Monoclinic K4AgHgP2 from first principles

K4AgHgP2 was derived from K2AuP (Cmcm) by replacing 50% of the Au by Ag in an ordered pattern, then replacing Au by Hg.

How was it computed?
Structure relaxed by PBEsol in the program VASP. Relaxed separately: the machine-learned potential PET-OMAD-S.

Computing times, on virtual CPUs of a shared server
Method | k-points | One run
PBEsol (VASP) | 6×6×6 | 4.4 min on 2 CPUs
revTPSS (VASP) | 6×6×6 | 5.2 min on 4 CPUs
PET-OMAD-S | n/a | under 1 s on 1 CPU
One run is the wall time to compute the 8-atom cell from scratch, at fixed geometry with those k-points, plus any analysis of its bands, orbitals and charges, which differs between methods.

The density of states is a broadened average over interpolated bands, and can be 20% or more from the value at the Fermi level itself. The formation energy's elemental references include orthorhombic P.

What does the calculation predict?
Formation energy (eV/atom): PBEsol gives −0.256, PET-OMAD-S gives −0.297
Volume per atom (Å³): PBEsol gives 28.22, PET-OMAD-S gives 28.34
Bulk modulus (GPa): PET-OMAD-S gives 20
Density of states at E_F (states/eV per atom): PBEsol gives 0.51

It has no band gap in PBEsol.

What is known of its stability?
At 0 K, PET-OMAD-S finds no imaginary vibration in a supercell of 64 atoms.

Where are the atoms?
The crystal is monoclinic (C2/m). Its primitive cell in JSON:
{"lattice_angstrom": [[-4.9308, 3.8946, -0.0013], [4.9308, 3.8946, -0.0013], [0.0, -0.0008, -5.8778]], "species": ["P", "P", "K", "K", "K", "K", "Ag", "Hg"], "fractional": [[0.2438, 0.2438, 0.7435], [0.7562, 0.7562, 0.2565], [0.3123, 0.9668, 0.2499], [0.6877, 0.0332, 0.7501], [0.0332, 0.6877, 0.7501], [0.9668, 0.3123, 0.2499], [0.5, 0.5, 0.5], [0.5, 0.5, 0.0]]}